Relaxed structures: In2AlN3

Films of In2AlN3 were cut with (10-10) or (11-20) faces. Each has the bulk's composition, and bare surfaces. Indices refer to the conventional cell of the ordered crystal (P-3m1). The in-plane lattice was held at the bulk's, and all atoms relaxed.

In2AlN3 (P-3m1), relaxed in r2SCAN+D3(BJ)-ATM:
{"group": "P-3m1", "cell": {"a": 3.14, "c": 7.781}, "sites": [["Al", "1a", 0, 0, 0], ["In", "2d", "1/3", "2/3", 0.6766], ["N", "1b", 0, 0, 0.5], ["N", "2d", "1/3", "2/3", 0.1411]]}

The (10-10) surface of In2AlN3 (P-3m1), 8.2 Å film, relaxed in r2SCAN+D3(BJ)-ATM:
18
Lattice="3.1402 0 0 0 7.7806 0 0 0 20.2656" pbc="T T F"
In 0 5.321 6.444
N 0 0.772 6.83
N 1.57 4.05 7.361
Al 1.57 0.128 7.653
In 0 2.567 8.022
N 0 6.657 8.323
N 1.57 1.104 9.325
In 1.57 5.229 9.289
Al 0 0 10.133
N 0 3.89 10.133
N 1.57 6.676 10.941
In 1.57 2.552 10.977
N 0 1.123 11.943
In 0 5.213 12.244
Al 1.57 7.653 12.613
N 1.57 3.731 12.905
N 0 7.009 13.435
In 0 2.46 13.822

The (11-20) surface of In2AlN3 (P-3m1), 9.4 Å film, relaxed in r2SCAN:
36
Lattice="7.7989 0 0 0 5.4526 0 0 0 20.8653" pbc="T T F"
In 2.471 0.819 6.362
N 3.899 2.726 6.412
In 5.328 4.634 6.362
N 6.735 1.012 6.657
N 1.064 4.441 6.657
Al 0 2.726 6.932
Al 0 0 7.946
N 3.899 0 7.941
In 5.211 1.849 7.926
In 2.588 3.604 7.926
N 1.179 1.718 8.017
N 6.62 3.735 8.017
In 2.534 0.881 9.637
N 3.899 2.726 9.642
In 5.265 4.571 9.637
N 6.69 0.97 9.69
N 1.109 4.483 9.69
Al 0 2.726 9.868
Al 0 0 10.997
N 3.899 0 11.223
N 1.109 1.757 11.175
In 5.265 1.845 11.229
In 2.534 3.608 11.229
N 6.69 3.696 11.175
N 6.62 1.009 12.849
N 1.179 4.444 12.849
In 2.588 0.878 12.94
Al 0 2.726 12.919
N 3.899 2.726 12.925
In 5.211 4.575 12.94
Al 0 0 13.933
N 1.064 1.714 14.208
N 6.735 3.738 14.208
N 3.899 0 14.453
In 5.328 1.908 14.503
In 2.471 3.545 14.503

The (11-20) surface of In2AlN3 (P-3m1), 9.4 Å film, relaxed in PBEsol:
36
Lattice="7.7905 0 0 0 5.4492 0 0 0 20.8653" pbc="T T F"
In 2.456 0.818 6.38
N 3.895 2.725 6.421
In 5.334 4.631 6.38
N 6.738 1 6.672
N 1.053 4.449 6.672
Al 0 2.725 6.923
N 3.895 0 7.943
In 5.203 1.844 7.926
In 2.588 3.605 7.926
Al 0 0 8.011
N 1.168 1.733 8.052
N 6.622 3.716 8.052
In 2.529 0.881 9.649
N 3.895 2.725 9.644
In 5.261 4.568 9.649
N 6.69 0.948 9.685
N 1.1 4.501 9.685
Al 0 2.725 9.816
Al 0 0 11.049
N 3.895 0 11.222
N 1.1 1.776 11.18
In 5.261 1.843 11.216
In 2.529 3.606 11.216
N 6.69 3.673 11.18
N 6.622 0.991 12.813
N 1.168 4.458 12.813
In 2.588 0.881 12.939
Al 0 2.725 12.855
N 3.895 2.725 12.923
In 5.203 4.569 12.939
Al 0 0 13.943
N 1.053 1.725 14.193
N 6.738 3.725 14.193
N 3.895 0 14.444
In 5.334 1.906 14.485
In 2.456 3.543 14.485

The (11-20) surface of In2AlN3 (P-3m1), 9.4 Å film, relaxed in r2SCAN+D3(BJ)-ATM:
36
Lattice="7.7806 0 0 0 5.4389 0 0 0 20.8653" pbc="T T F"
In 2.459 0.816 6.373
N 3.89 2.719 6.417
In 5.322 4.622 6.373
N 6.723 1.005 6.669
N 1.057 4.434 6.669
Al 0 2.719 6.938
N 3.89 0 7.946
In 5.197 1.843 7.933
In 2.583 3.596 7.933
Al 0 0 7.98
N 1.173 1.722 8.037
N 6.607 3.717 8.037
In 2.527 0.879 9.642
N 3.89 2.719 9.644
In 5.253 4.56 9.642
N 6.677 0.957 9.688
N 1.103 4.482 9.688
Al 0 2.719 9.849
Al 0 0 11.016
N 3.89 0 11.222
N 1.103 1.763 11.177
In 5.253 1.841 11.223
In 2.527 3.598 11.223
N 6.677 3.676 11.177
N 6.607 0.997 12.829
N 1.173 4.442 12.829
In 2.583 0.877 12.932
Al 0 2.719 12.886
N 3.89 2.719 12.919
In 5.197 4.562 12.932
Al 0 0 13.927
N 1.057 1.715 14.197
N 6.723 3.724 14.197
N 3.89 0 14.448
In 5.322 1.903 14.492
In 2.459 3.536 14.492
